Cubic Sr2LaFeO6 from first principles

Sr2LaFeO6 was derived from Ba2LaFeO6 (Fm-3m) by replacing Ba by Sr.

VASP relaxed the cell in HSE06, with PBE PAW potentials (O, Fe, Sr_sv, La), a 520 eV cutoff, Gaussian smearing of 0.02 eV, 25% exact exchange screened at 0.2 1/Å, and energies, forces and stresses corrected to twice the k-points along each axis by r2SCAN's change. That geometry also served for PBEsol+SOC (VASP). A copy was also relaxed with r2SCAN (VASP).

Computing times, on virtual CPUs of a shared Intel Xeon server
Method | k-points | One run
HSE06 (VASP) | 2×2×2 | 6.5 min on 4 CPUs
r2SCAN (VASP) | 6×6×6 | 4.3 min on 2 CPUs
PBEsol+SOC (VASP) | 6×6×6 | 4.2 min on 4 CPUs
B1WC (VASP) | 3×3×3 | 5.7 min on 12 CPUs
One run is the wall time to compute the 10-atom cell from scratch, at fixed geometry with those k-points, plus any analysis of its bands, orbitals and charges, which differs between methods. Semilocal runs correct the energies, forces and stresses of HSE06 (VASP) for a coarse k-mesh, and a single run's time leaves them out.

A machine-learned potential finds that this structure, once disturbed, distorts and gains at least 41 meV per atom. The HSE06 k-mesh is coarse, which can put its gap about 0.1 eV off. Bulk Sr2LaFeO6 was computed with parallel spins. At its relaxed geometry under PBEsol, one antiparallel start ends about 30 meV per magnetic atom lower, so the moment, gap and stability given are not the ground state's.

{"space_group": "Fm-3m (No. 225)", "abc_angstrom": [8.258, 8.258, 8.258], "angles": [90, 90, 90], "sites": [["O", "24e", 0, 0, 0.2764], ["Fe", "4b", 0, 0, 0.5], ["Sr", "8c", 0.25, 0.25, 0.25], ["La", "4a", 0, 0, 0]]}

Property | HSE06 | r2SCAN | PBEsol+SOC
Band gap (eV) | 2.13 | 0.98 | 0.32
Formation energy (eV/atom) | −2.359 | −2.618 | n/a
Spin moment per atom (μB) | 0.30 | 0.30 | 0.30
Volume per atom (Å³) | 14.08 | 14.14 | n/a
Harmonic-mean electron mass (m_e) | n/a | 1.146 | n/a

In HSE06 the valence edge is mainly O p. In Quantum ESPRESSO, PBEsol gives a band gap of 0.43 eV (while in VASP it gives 0.33 eV). PBEsol+DMFT in the program w2dynamics has no result, as its self-consistent loop didn't settle.

At 0 K, HSE06 finds it unstable against strain.